Computed properties of Ti2Mo5VN8 (P3m1)

Ti2Mo5VN8 was derived from Ti2Mo5CrN8 (P3m1; itself made from MoN by substitution) by replacing Cr by V.

PBE: plane-wave DFT (VASP), gave the structure
SevenNet-0: machine-learned potential, relaxed for itself

Computing times, on virtual CPUs of a shared server
Method | k-points | One run
PBE (VASP) | 12×12×2 | 6.8 min on 16 CPUs
SevenNet-0 | n/a | under 1 s on 1 CPU
One run is the wall time to compute the 16-atom cell from scratch, at fixed geometry with those k-points, plus any analysis of its bands, orbitals and charges, which differs between methods.

The density of states is a broadened average over interpolated bands, and can be 20% or more from the value at the Fermi level itself. The spins were started parallel, and another order may lie lower.

The crystal is trigonal (P3m1). Its primitive cell in POSCAR format:
Ti2Mo5VN8
1.0
1.4281 2.4735 0
-2.8561 0 0
0 0 22.3114
N Ti V Mo
8 2 1 5
Direct
0.3333 0.6667 0.1788
0.6667 0.3333 0.31
0.6667 0.3333 0.4332
0.3333 0.6667 0.0632
0.3333 0.6667 0.688
0.6667 0.3333 0.8186
0.6667 0.3333 0.9426
0.3333 0.6667 0.5654
0 0 0.0015
0 0 0.8808
0 0 0.121
0 0 0.3712
0 0 0.2429
0 0 0.6274
0 0 0.7562
0 0 0.4992

Property | PBE | SevenNet-0
Formation energy (eV/atom) | −0.771 | −0.777
Spin moment per atom (μB) | 0.02 | n/a
Volume per atom (Å³) | 9.85 | 10.04
Bulk modulus (GPa) | n/a | 313
Density of states within 0.4 eV of E_F (states/eV per atom) | 0.44 | n/a

It has no band gap in PBE, and the states at the Fermi level are mainly Mo d and Ti d.

At 0 K, SevenNet-0 finds it unstable, with imaginary vibration in a supercell of 64 atoms (down to 75i cm⁻¹).